Monoclinic La2IBr5 from first principles

This crystal was built from LaI3 (Cmcm) by replacing 83.3% of the I by Br in an ordered pattern.

How was it computed?
We optimised the atoms and lattice with plane-wave r2SCAN+D3(BJ), keeping the symmetry. For comparison we relaxed it with the hybrid HSE06+D3(BJ) and rVV10.

Computing times, on virtual CPUs of a shared AMD EPYC server
Method | k-points | One run
r2SCAN+D3(BJ) | 6×6×3 | 74 s on 1 CPU
rVV10 | 6×6×3 | 55 s on 1 CPU
DD-RSH-CAM | 4×4×2 | 2.3 min on 1 CPU
HSE06+D3(BJ) | 4×4×2 | 2.3 min on 1 CPU
One run is the wall time to compute the 8-atom cell from scratch, at fixed geometry with those k-points, plus any analysis of its bands, orbitals and charges, which differs between methods. One run of DD-RSH-CAM leaves out the run for its permittivity. Semilocal runs correct the energies, forces and stresses of HSE06+D3(BJ) for a coarse k-mesh, and a single run's time leaves them out.

Spin-orbit coupling is left out of the properties listed below, though the crystal holds I. The formation energy's elemental references include the Br2 molecule and the I2 molecule. HSE06+D3(BJ): In tests on layered crystals, this functional made a layer's own lattice about 1% too small, and put the layers about 3% too close. The HSE06+D3(BJ) k-mesh is coarse, which can put its gap about 0.05 eV off.

What does the calculation predict?
Method | Band gap (eV) | Formation energy (eV/atom) | Volume per atom (Å³) | Bulk modulus (GPa)
r2SCAN+D3(BJ) | 3.01 | −2.426 | 32.87 | n/a
HSE06+D3(BJ) | 3.46 | −2.413 | 31.04 | 27
rVV10 | 2.44 | −2.263 | 33.00 | 25

In r2SCAN+D3(BJ) the gap is indirect; the valence edge is mainly Br p and I p; the conduction edge is mainly La d and La f. The hybrid DD-RSH-CAM in a DFT program disagrees on the band gap, giving 4.45 eV.

What is known of its stability?
At 0 K, r2SCAN+D3(BJ) finds no imaginary vibration at the zone centre. Its r2SCAN+D3(BJ) energy of mixing from LaI3 and LaBr3 in the Cmcm structure is +8 meV/atom.

Where are the atoms?
{"space_group": "Cm (No. 8)", "abc_angstrom": [13.033, 4.267, 9.458], "angles": [90, 90.98, 90], "sites": [["Br", "2a", 0.5869, 0, 0.7355], ["Br", "2a", 0.4166, 0, 0.2553], ["Br", "2a", 0.1509, 0, 0.4368], ["Br", "2a", 0.8579, 0, 0.569], ["Br", "2a", 0.8503, 0, 0.9365], ["I", "2a", 0.1312, 0, 0.0619], ["La", "2a", 0.2461, 0, 0.7464], ["La", "2a", 0.7601, 0, 0.2585]]}